Relaxed structures: LiAlO2

One point defect at a time was put into LiAlO2: Li vacancy; Al vacancy. The perfect cell has 32 atoms. Its lattice was held, and the atoms relaxed.

A neutral Li vacancy in LiAlO2 (P41212), 32-atom cell, spin-polarized, relaxed in PBEsol (Quantum ESPRESSO):
{"group": "C2", "cell": {"a": 14.51, "b": 7.32, "c": 7.32, "beta": 120.3}, "sites": [["Al", "2a", 0, 0.0487, 0], ["Al", "2b", 0, 0.5497, 0.5], ["Al", "4c", 0.1245, 0.3742, 0.3005], ["Al", "4c", 0.1259, 0.8737, 0.801], ["Al", "4c", 0.2493, 0.2004, 0.7503], ["Li", "2b", 0, 0.1853, 0.5], ["Li", "4c", 0.1236, 0.3811, 0.9381], ["Li", "4c", 0.126, 0.8719, 0.4373], ["Li", "4c", 0.2497, 0.0613, 0.25], ["O", "4c", 0.0089, 0.9128, 0.8109], ["O", "4c", 0.0105, 0.3941, 0.3257], ["O", "4c", 0.1149, 0.6874, 0.6366], ["O", "4c", 0.115, 0.1865, 0.1379], ["O", "4c", 0.135, 0.0604, 0.656], ["O", "4c", 0.1427, 0.552, 0.1606], ["O", "4c", 0.2393, 0.3537, 0.5544], ["O", "4c", 0.2401, 0.8544, 0.0535]]}

A neutral Al vacancy in LiAlO2 (P41212), 32-atom cell, spin-polarized, relaxed in PBEsol (Quantum ESPRESSO):
{"group": "C2", "cell": {"a": 14.51, "b": 7.32, "c": 7.32, "beta": 120.3}, "sites": [["Al", "2a", 0, 0.0673, 0], ["Al", "4c", 0.1214, 0.2488, 0.4437], ["Al", "4c", 0.1269, 0.7474, 0.9519], ["Al", "4c", 0.2496, 0.9248, 0.7501], ["Li", "2a", 0, 0.4315, 0], ["Li", "2b", 0, 0.9262, 0.5], ["Li", "4c", 0.1221, 0.2547, 0.8112], ["Li", "4c", 0.1298, 0.7378, 0.3195], ["Li", "4c", 0.2483, 0.5679, 0.7488], ["O", "4c", 0.0047, 0.7661, 0.7099], ["O", "4c", 0.0087, 0.2246, 0.1924], ["O", "4c", 0.1171, 0.9336, 0.0985], ["O", "4c", 0.1201, 0.4298, 0.6054], ["O", "4c", 0.1347, 0.5596, 0.1108], ["O", "4c", 0.1362, 0.0657, 0.616], ["O", "4c", 0.2371, 0.2707, 0.4224], ["O", "4c", 0.2402, 0.7691, 0.9259]]}
